Ti4Ru8Sn3Ge (Pm-3m)

This crystal was modelled from TiRu2Ge (Fm-3m) by replacing 75% of the Ge by Sn in an ordered pattern.

How was it computed?
The geometry is from r2SCAN (VASP, 500 eV cutoff) under symmetry constraints. Single-point runs followed with the hybrid HSE06 (VASP). Values from PBEsol (VASP) and the machine-learned potential PET-MAD-S 1.6 follow a separate relaxation.

Computing times, on virtual CPUs of a shared Intel Xeon server
Method | k-points | One run
r2SCAN (VASP) | 6×6×6 | not given
r2SCAN (GPAW) | 6×6×6 | 12 min on 8 CPUs
PBEsol (VASP) | 6×6×6 | not given
HSE06 (VASP) | 3×3×3 | not given
PET-MAD-S 1.6 | n/a | under 1 s on 1 CPU
One run is the wall time to compute the 16-atom cell from scratch, at fixed geometry with those k-points, plus any analysis of its bands, orbitals and charges, which differs between methods.

Where are the atoms?
data_Ti4Ru8Sn3Ge
_symmetry_space_group_name_H-M 'Pm-3m'
_symmetry_Int_Tables_number 221
_cell_length_a 6.209
_cell_length_b 6.209
_cell_length_c 6.209
_cell_angle_alpha 90
_cell_angle_beta 90
_cell_angle_gamma 90
loop_
_atom_site_label
_atom_site_fract_x
_atom_site_fract_y
_atom_site_fract_z
Ti1 0 0 0.5
Ti2 0.5 0.5 0.5
Sn1 0 0.5 0.5
Ge1 0 0 0
Ru1 0.2455 0.2455 0.2455

What does the calculation predict?
Property | Method and value
Band gap (eV) | r2SCAN gives 0.16, HSE06 gives 0.73, PBEsol gives 0.00
Formation energy (eV/atom) | r2SCAN gives −0.670, PBEsol gives −0.612, PET-MAD-S 1.6 gives −0.684
Volume per atom (Å³) | r2SCAN gives 14.96, PBEsol gives 14.70, PET-MAD-S 1.6 gives 14.92
Bulk modulus (GPa) | PET-MAD-S 1.6 gives 204

The r2SCAN gap is so narrow that the bands may be crossed or inverted.

What is known of its stability?
At 0 K, PET-MAD-S 1.6 finds no imaginary vibration at the zone centre. Its r2SCAN energy of mixing from TiRu2Ge and TiRu2Sn in the Fm-3m structure is +11 meV/atom.